Relaxed structures: GaAsS3Se

One point defect at a time was put into GaAsS3Se: Ga vacancy; He interstitial. The perfect cell has 36 atoms. Its lattice was held, and the atoms relaxed.

A neutral Ga vacancy in GaAsS3Se (P1), 36-atom cell, relaxed in r2SCAN (VASP):
35
Lattice="-2.8377 -8.5699 4.6158 2.8355 -8.8034 -4.5832 5.68 0.243 9.1862" pbc="T T T"
S 1.376 -10.266 -1.259
S 1.481 -4.401 -1.252
S 1.315 -6.99 1.002
Se 4.215 -9.766 1.276
S 1.262 -1.585 1.267
S 1.307 -12.618 1.366
As 0.495 -8.767 1.919
As 0.069 -14.249 2.211
As -0.121 -2.884 2.339
As 5.941 -8.614 2.355
S 1.518 -15.484 3.367
S 1.221 -4.073 3.595
S 4.449 -12.93 3.723
S -0.762 -7.645 3.783
S 5.028 -7.598 4.033
S 2.061 -9.715 4.394
Ga 2.899 -14.267 4.711
Ga 2.643 -2.665 4.7
Se 7.019 -6.926 5.234
Se 0.781 -8.018 5.34
S 3.591 -9.915 5.646
S 4.277 -15.825 5.722
S 3.962 -4.131 5.8
Se 1.296 -12.973 5.979
As 2.564 -5.511 6.806
As 2.636 -11.455 7.093
S 4.55 -1.251 7.722
S 4.063 -6.793 7.851
S 4.126 -12.644 8.144
S 1.388 -10.023 8.176
Ga 5.573 -5.468 8.917
Ga 5.568 -11.221 9.211
Ga 5.677 0.065 9.184
Se 4.295 -9.327 9.977
Se 4.149 -4.028 10.288

A neutral Ga vacancy in GaAsS3Se (P1), 36-atom cell, relaxed in PBEsol (GPAW):
35
Lattice="-2.7392 -8.2956 4.7252 2.7711 -8.514 -4.6569 5.4415 0.2053 9.3231" pbc="T T T"
S 1.401 -4.245 -1.263
S 1.479 -9.886 -1.153
Ga 0.028 -0.201 0.009
Ga -0.031 -11.041 0.153
S 1.113 -6.496 1.12
Se 4.004 -9.395 1.161
S 1.259 -1.673 1.281
S 1.392 -12.124 1.592
As 0.516 -8.392 2.038
As 0.112 -13.803 2.295
As 5.741 -8.368 2.371
As -0.211 -2.962 2.373
S 1.591 -15.084 3.438
S 1.233 -4.075 3.67
S 4.479 -12.494 3.814
S -0.697 -7.318 4.021
S 4.778 -7.38 4.092
S 1.978 -9.402 4.577
Ga 2.59 -2.559 4.681
Ga 2.866 -13.837 4.877
Se 6.693 -6.724 5.318
S 3.646 -9.558 5.672
Se 0.59 -7.984 5.773
S 3.939 -4 5.852
S 4.3 -15.258 6.008
Se 1.227 -12.547 6.096
As 2.395 -5.365 6.681
As 2.686 -11.083 7.187
S 3.749 -6.781 7.731
S 4.357 -1.342 7.848
S 1.433 -9.58 8.254
S 4.004 -12.345 8.414
Ga 5.117 -5.353 8.891
Se 3.479 -3.902 10.055
Se 4.072 -8.952 10.2

A neutral He interstitial in GaAsS3Se (P1), 36-atom cell, relaxed in r2SCAN (VASP):
37
Lattice="-2.8377 -8.5699 4.6158 2.8355 -8.8034 -4.5832 5.68 0.243 9.1862" pbc="T T T"
S 1.497 -10.283 -1.109
S 1.561 -4.503 -1.118
Ga 0.031 -5.778 0.027
Se 4.254 -9.949 1.106
S 1.301 -13.063 1.156
S 1.342 -7.246 1.194
S 1.318 -1.454 1.182
As 0.013 -14.391 2.316
As 0.025 -8.573 2.322
As 5.726 -8.628 2.317
As 0.011 -2.769 2.334
He 3.885 -4.906 3.435
S 1.328 -15.711 3.451
S 4.349 -13.091 3.513
S 1.317 -9.894 3.485
S 4.425 -7.368 3.518
S -1.297 -7.273 3.484
S 1.29 -4.081 3.517
Ga 2.813 -14.392 4.592
Ga -2.828 -8.57 4.6
Ga 2.839 -8.597 4.613
Ga 2.826 -2.773 4.631
Se 1.451 -12.62 5.497
Se 7.094 -6.95 5.675
Se 1.496 -6.886 5.664
S 4.142 -15.819 5.792
S 4.169 -9.99 5.833
S 4.172 -4.074 5.969
As 2.851 -11.363 6.891
As 2.897 -5.533 6.956
S 4.234 -1.114 8.031
S 4.144 -12.684 8.052
S 1.511 -10.085 8.068
S 4.207 -6.857 8.089
Ga 5.653 -11.357 9.181
Se 4.274 -9.715 10.29
Se 4.286 -3.935 10.311

A neutral He interstitial in GaAsS3Se (P1), 36-atom cell, relaxed in PBEsol (GPAW):
37
Lattice="-2.7392 -8.2956 4.7252 2.7711 -8.514 -4.6569 5.4415 0.2053 9.3231" pbc="T T T"
S 1.521 -9.867 -1.072
S 1.574 -4.285 -1.089
Ga 0.023 -5.592 0.048
Se 3.996 -9.578 1.049
S 1.375 -12.632 1.232
S 1.364 -1.399 1.222
S 1.396 -6.994 1.259
As 5.538 -8.395 2.349
As 0.037 -13.947 2.379
As 0.033 -8.31 2.374
As 0.014 -2.697 2.374
S 1.272 -15.345 3.536
He 3.887 -4.637 3.464
S 4.229 -12.62 3.615
S 1.23 -9.725 3.564
S 4.3 -7.106 3.621
S -1.211 -6.962 3.604
S 1.204 -4.091 3.585
Ga 2.691 -13.956 4.703
Ga 2.697 -8.362 4.713
Ga 8.204 -8.307 4.661
Ga 2.686 -2.713 4.717
Se 1.276 -12.176 5.57
Se 6.705 -6.689 5.681
Se 1.304 -6.628 5.698
S 4.087 -15.304 5.951
S 4.109 -9.657 5.977
S 4.088 -3.961 6.073
As 2.767 -11.034 7.02
As 2.773 -5.4 7.07
S 4.019 -12.415 8.184
S 4.022 -6.785 8.226
S 4.057 -1.231 8.151
S 1.493 -9.725 8.275
Ga 5.436 -11.013 9.357
Se 3.982 -9.363 10.384
Se 3.98 -3.778 10.407
